Relaxed structures: K2Hg3Ge2S8

Shear strain was applied to K2Hg3Ge2S8 between [001] and [010]. The strain is the decrease of the right angle between them, in hundredths of a radian. Only the atoms relaxed in the strained cells.

K2Hg3Ge2S8 (C2), relaxed in PBE (Quantum ESPRESSO):
{"group": "C2", "cell": {"a": 9.855, "b": 8.664, "c": 9.868, "beta": 94.77}, "sites": [["Ge", "4c", 0.2322, 0.3374, 0.2747], ["Hg", "2a", 0, 0.4734, 0], ["Hg", "2b", 0, 0.1629, 0.5], ["Hg", "2b", 0, 0.6468, 0.5], ["K", "4c", 0.2168, 0.8467, 0.2324], ["S", "4c", 0.0393, 0.1954, 0.2598], ["S", "4c", 0.0817, 0.6866, 0.7384], ["S", "4c", 0.2334, 0.4773, 0.0787], ["S", "4c", 0.2491, 0.4832, 0.4566]]}

K2Hg3Ge2S8 (C2), +1.12% shear strain between [001] and [010], relaxed in PBE (Quantum ESPRESSO):
15
Lattice="-0.4304 -4.3339 -4.9114 -0.3819 4.3294 -4.9113 9.8668 0.0552 0.007" pbc="T T T"
K 6.929 -1.3 -7.678
S 3.888 -0.12 -7.358
Ge 2.106 -1.384 -7.193
S 0.168 -0.178 -7.199
S 6.82 1.643 -5.705
S 2.119 -2.616 -5.3
Hg 4.521 -2.901 -4.911
Hg 9.452 -0.18 -4.9
Hg 4.533 1.309 -4.91
S 6.923 -2.616 -4.517
S 2.248 1.644 -4.11
Ge 6.934 -1.381 -2.626
S 8.869 -0.17 -2.607
S 5.156 -0.115 -2.461
K 2.123 -1.312 -2.139

K2Hg3Ge2S8 (C2), +2.25% shear strain between [001] and [010], relaxed in PBE (Quantum ESPRESSO):
15
Lattice="-0.455 -4.3361 -4.9114 -0.3573 4.3271 -4.9113 9.8668 0.1108 0.007" pbc="T T T"
K 6.931 -1.266 -7.683
S 3.884 -0.098 -7.36
Ge 2.099 -1.36 -7.194
S 0.162 -0.155 -7.194
S 6.825 1.669 -5.705
S 2.112 -2.59 -5.3
Hg 4.515 -2.874 -4.914
Hg 9.444 -0.127 -4.896
Hg 4.538 1.331 -4.911
S 6.915 -2.59 -4.519
S 2.254 1.67 -4.108
Ge 6.925 -1.355 -2.629
S 8.859 -0.14 -2.602
S 5.148 -0.088 -2.464
K 2.118 -1.292 -2.135

K2Hg3Ge2S8 (C2), +3.38% shear strain between [001] and [010], relaxed in PBE (Quantum ESPRESSO):
15
Lattice="-0.4795 -4.3384 -4.9114 -0.3328 4.3248 -4.9113 9.8668 0.1665 0.007" pbc="T T T"
K 6.929 -1.233 -7.682
S 3.878 -0.075 -7.361
Ge 2.091 -1.336 -7.196
S 0.153 -0.134 -7.188
S 6.831 1.695 -5.704
S 2.105 -2.565 -5.301
Hg 4.508 -2.848 -4.917
Hg 9.437 -0.075 -4.891
Hg 4.543 1.357 -4.913
S 6.908 -2.566 -4.52
S 2.26 1.697 -4.108
Ge 6.917 -1.328 -2.631
S 8.851 -0.112 -2.598
S 5.143 -0.059 -2.467
K 2.118 -1.272 -2.137
